Relaxed structures: MoPt3

Films of MoPt3 with (100) faces were cut to different thicknesses. Each has the bulk's composition, and bare surfaces. The in-plane lattice was held at the bulk's, and all atoms relaxed.

The (100) surface of MoPt3 (I4/mmm), 3.9 Å film, relaxed in r2SCAN (VASP):
8
Lattice="3.8831 0 0 0 8.0673 0 0 0 14.9318" pbc="T T F"
Pt 1.942 0 6.125
Pt 0 2.328 6.546
Pt 0 5.739 6.546
Mo 1.942 4.034 7.135
Mo 0 0 7.797
Pt 1.942 1.706 8.386
Pt 1.942 6.362 8.386
Pt 0 4.034 8.807

The (100) surface of MoPt3 (I4/mmm), 3.9 Å film, relaxed in PBEsol (GPAW):
8
Lattice="3.865 0 0 0 7.9924 0 0 0 14.9318" pbc="T T F"
Pt 1.932 0 6.201
Pt 0 2.262 6.542
Pt 0 5.731 6.542
Mo 1.932 3.996 7.059
Mo 0 0 7.873
Pt 1.932 1.734 8.389
Pt 1.932 6.258 8.389
Pt 0 3.996 8.73

The (100) surface of MoPt3 (I4/mmm), 5.8 Å film, relaxed in r2SCAN (VASP):
12
Lattice="3.8831 0 0 0 8.0673 0 0 0 16.8637" pbc="T T F"
Pt 0 2.13 6.52
Pt 0 5.937 6.52
Pt 1.942 0 6.567
Mo 1.942 4.034 6.578
Mo 0 0 8.432
Pt 1.942 2.048 8.432
Pt 0 4.034 8.432
Pt 1.942 6.02 8.432
Pt 1.942 0 10.297
Pt 0 2.13 10.344
Mo 1.942 4.034 10.286
Pt 0 5.937 10.344

The (100) surface of MoPt3 (I4/mmm), 5.8 Å film, relaxed in PBEsol (GPAW):
12
Lattice="3.865 0 0 0 7.9924 0 0 0 16.8637" pbc="T T F"
Pt 0 2.09 6.539
Pt 0 5.903 6.539
Pt 1.932 0 6.566
Mo 1.932 3.996 6.583
Mo 0 0 8.432
Pt 1.932 2.026 8.432
Pt 0 3.996 8.432
Pt 1.932 5.967 8.432
Pt 1.932 0 10.298
Pt 0 2.09 10.325
Mo 1.932 3.996 10.281
Pt 0 5.903 10.325

The (100) surface of MoPt3 (I4/mmm), 7.7 Å film, relaxed in r2SCAN (VASP):
16
Lattice="3.8831 0 0 0 8.0673 0 0 0 18.7955" pbc="T T F"
Pt 1.942 0 6.444
Pt 0 2.187 6.515
Pt 0 5.88 6.515
Mo 1.942 4.034 6.661
Mo 0 0 8.13
Pt 1.942 2.04 8.425
Pt 1.942 6.027 8.425
Pt 0 4.034 8.541
Pt 1.942 0 10.254
Pt 0 1.993 10.37
Pt 0 6.074 10.37
Mo 1.942 4.034 10.666
Mo 0 0 12.135
Pt 1.942 1.846 12.281
Pt 1.942 6.221 12.281
Pt 0 4.034 12.351

The (100) surface of MoPt3 (I4/mmm), 7.7 Å film, relaxed in PBEsol (GPAW):
16
Lattice="3.865 0 0 0 7.9924 0 0 0 18.7955" pbc="T T F"
Pt 1.932 0 6.474
Pt 0 2.145 6.534
Pt 0 5.848 6.534
Mo 1.932 3.996 6.66
Mo 0 0 8.178
Pt 1.932 2.02 8.433
Pt 1.932 5.972 8.433
Pt 0 3.996 8.523
Pt 1.932 0 10.272
Pt 0 1.976 10.362
Pt 0 6.016 10.362
Mo 1.932 3.996 10.618
Mo 0 0 12.136
Pt 1.932 1.851 12.261
Pt 0 3.996 12.322
Pt 1.932 6.141 12.261
